Computed properties of Ag4In2SbAsSe8 (Cm)

This crystal was built from Ag2InSbSe4 (I-4) by rearranging the Ag and In atoms into a pattern of space group Aem2, then replacing 50% of the Sb by As in an ordered pattern.

VASP relaxed the cell in HSE06, with PBE PAW potentials (As, Se, Ag, In_d, Sb_GW), a 450 eV cutoff, Gaussian smearing of 0.02 eV, 25% exact exchange screened at 0.2 1/Å, and energies, forces and stresses corrected to twice the k-points along each axis by r2SCAN's change. That geometry also served for G0W0@HSE06 (VASP).

Computing times, on virtual CPUs of a shared Intel Xeon server
Method | k-points | One run
HSE06 (VASP) | 2×2×2 | 5.1 min on 12 CPUs
r2SCAN (VASP) | 4×4×4 | 4 min on 6 CPUs
MS2 (VASP) | 4×4×4 | 6.3 min on 6 CPUs
MGGAC (VASP) | 4×4×4 | 4.2 min on 4 CPUs
r2SCANh (VASP) | 2×2×2 | 2.7 min on 16 CPUs
G0W0@HSE06 (VASP) | 2×2×1 | 36 min on 16 CPUs
evGW0@r2SCAN (VASP) | 2×2×1 | 24 min on 16 CPUs
One run is the wall time to compute the 16-atom cell from scratch, at fixed geometry with those k-points, plus any analysis of its bands, orbitals and charges, which differs between methods. Semilocal runs correct the energies, forces and stresses of HSE06 (VASP) for a coarse k-mesh, and a single run's time leaves them out.

The G0W0@HSE06 k-mesh misses a band edge, which was reached by a step of 0.13 eV along the r2SCAN bands. Spin-orbit coupling is left out of the properties listed below, though the crystal holds Sb. The HSE06 k-mesh is coarse, which can put its gap about 0.05 eV off.

Property | Method and value
Band gap (eV) | HSE06 gives 1.79, G0W0@HSE06 gives 2.08
Formation energy (eV/atom) | HSE06 gives −0.308
Volume per atom (Å³) | HSE06 gives 28.27
Harmonic-mean electron mass (m_e) | HSE06 gives 0.485

The self-consistent evGW0@r2SCAN in the program VASP gives a band gap of 1.92 eV. PBEsol in the program VASP disagrees on the band gap, giving 0.92 eV. Local-orbital PBEsol+D3 in the program SIESTA disagrees on the band gap, giving 1.08 eV.

At 0 K, the machine-learned potential PET-MAD-S 1.6 finds a vibration that is very soft or unstable.

The crystal is monoclinic (Cm). Its primitive cell in fractional coordinates:
a, b, c = 7.775, 7.775, 8.313 Å; α, β, γ = 89.45°, 89.45°, 64.19°
Se 0.1002 0.599 0.9471
Se 0.6619 0.1607 0.5261
Se 0.1351 0.1222 0.2296
Se 0.6094 0.6334 0.7768
Se 0.1601 0.6589 0.4573
Se 0.5947 0.0935 0.0516
Se 0.6233 0.6339 0.2296
Se 0.1346 0.1083 0.7768
Ag 0.9713 0.9715 0.0117
Ag 0.0073 0.5061 0.2303
Ag 0.5158 0.0147 0.7571
Ag 0.4727 0.4701 0.0117
In 0.5238 0.5292 0.5036
In 0.0303 0.0227 0.5036
As 0.4859 0.9848 0.2806
Sb 0.9828 0.4816 0.7066